Relaxed structures: RbGdSe2

Films of RbGdSe2 with (11-20) faces were cut to different thicknesses. Each has the bulk's composition, and bare surfaces. The in-plane lattice was held at the bulk's, and all atoms relaxed.

The (11-20) surface of RbGdSe2 (R-3m), 4.2 Å film, spin-polarized, relaxed in PBEsol (VASP):
8
Lattice="8.2227 0.0001 0 -2.1635 6.9776 0 0 0 15.1089" pbc="T T F"
Rb -1.082 3.489 6.27
Se 1.93 1.463 6.398
Se 4.129 5.515 6.398
Gd 4.111 0 7.265
Gd 3.03 3.489 7.844
Se 5.211 2.026 8.711
Se 0.849 4.952 8.711
Rb 0 0 8.839

The (11-20) surface of RbGdSe2 (R-3m), 6.3 Å film, spin-polarized, relaxed in PBEsol (VASP):
12
Lattice="8.2227 0.0001 0 -2.1635 6.9776 0 0 0 17.2178" pbc="T T F"
Rb -1.082 3.489 6.199
Se 2.056 1.753 6.476
Se 4.003 5.225 6.476
Gd 4.111 0 6.794
Rb 0 0 8.609
Se 5.353 1.726 8.609
Gd 3.03 3.489 8.609
Se 0.707 5.252 8.609
Gd 4.111 0 10.424
Se 2.056 1.753 10.741
Se 4.003 5.225 10.741
Rb -1.082 3.489 11.019

The (11-20) surface of RbGdSe2 (R-3m), 8.4 Å film, spin-polarized, relaxed in PBEsol (VASP):
16
Lattice="8.2227 0.0001 0 -2.1635 6.9776 0 0 0 19.3267" pbc="T T F"
Rb -1.082 3.489 6.272
Se 2.049 1.728 6.416
Se 4.01 5.25 6.416
Gd 4.111 0 6.952
Rb 0 0 8.433
Gd 3.03 3.489 8.367
Se 5.29 1.704 8.711
Se 0.769 5.274 8.711
Se 1.851 1.785 10.616
Se 4.208 5.193 10.616
Rb -1.082 3.489 10.894
Gd 4.111 0 10.96
Gd 3.03 3.489 12.375
Se 5.091 1.761 12.911
Se 0.968 5.216 12.911
Rb 0 0 13.055
